Tetragonal Fe4IrPdGe2 from first principles

Fe4IrPdGe2 was derived from Fe4IrCoGe2 (P-4m2) by replacing Co by Pd.

How was it computed?
Structure relaxed by PBEsol in our DFT code. Also run on that structure: the hybrid HSE06 (our DFT code), OFR2 (VASP) and the hybrid HISS (our DFT code).

Computing times, on virtual CPUs of a shared AMD EPYC server
Method | k-points | One run
PBEsol (our DFT code) | 9×9×6 | 1.9 min on 1 CPU
OFR2 (VASP) | 9×9×6 | not given
HSE06 (our DFT code) | 7×7×5 | 79 s on 8 CPUs
HISS (our DFT code) | 7×7×5 | 2.2 min on 8 CPUs
PBEsol+DMFT (w2dynamics) | 12×12×8 | not given
One run is the wall time to compute the 8-atom cell from scratch, at fixed geometry with those k-points, plus any analysis of its bands, orbitals and charges, which differs between methods. DMFT's k-points and times are for primitive cells, which can have fewer atoms, and one run covers its bands and all the iterations of its loop.

HSE06 tends to make a metal's bands too wide and its moments too large, so a GGA is often nearer to measurement. HISS tends to make a metal's bands too wide and its moments too large, so a GGA is often nearer to measurement. OFR2 is an orbital-free form of r2SCAN, made for metals, which takes the density's Laplacian in place of the kinetic energy density. HISS is a doubly range-separated hybrid on PBE, with exact exchange only at middle range. The density of states is a broadened average over interpolated bands, and can be 20% or more from the value at the Fermi level itself. Bulk Fe4IrPdGe2 was computed with parallel spins. At its relaxed geometry under PBEsol, one antiparallel start ends about 60 meV per magnetic atom higher, and no other order was tried.

Where are the atoms?
Tetragonal, P-4m2 (No. 115), with a = 3.892 Å, c = 6.647 Å
Fe 1a (0, 0, 0), 1c (1/2, 1/2, 1/2), 2g (0, 1/2, 0.256)
Pd 1b (1/2, 1/2, 0)
Ge 2g (1/2, 0, 0.250)
Ir 1d (0, 0, 1/2)

What does the calculation predict?
Method | Formation energy (eV/atom) | Spin moment per atom (μB) | Volume per atom (Å³) | Density of states at E_F (states/eV per atom)
PBEsol | −0.116 | 1.16 | 12.58 | 0.62
HSE06 | n/a | 1.51 | n/a | 0.32
OFR2 | n/a | 1.21 | n/a | 0.46
HISS | n/a | 1.56 | n/a | 0.20

It has no band gap in PBEsol, and the states at the Fermi level are mainly Fe d. It has none in HSE06 or HISS either. r2SCAN in our DFT code has no result, as it relaxes the crystal to another structure. The machine-learned potential MACE-MPA-0 has no result, as it relaxes the crystal to another structure. Dynamical mean-field theory (PBEsol+DMFT in w2dynamics; U = 6.6 eV and J = 0.82 eV on Fe d; U = 5.1 eV and J = 0.7 eV on Pd d) describes the paramagnet at 600 K. Such results depend on U and J. The paramagnet is a bad metal, in which d electrons of Fe scatter too strongly to form quasiparticles, so it has no mass enhancement. It has unscreened d moments of up to 2.4 μB.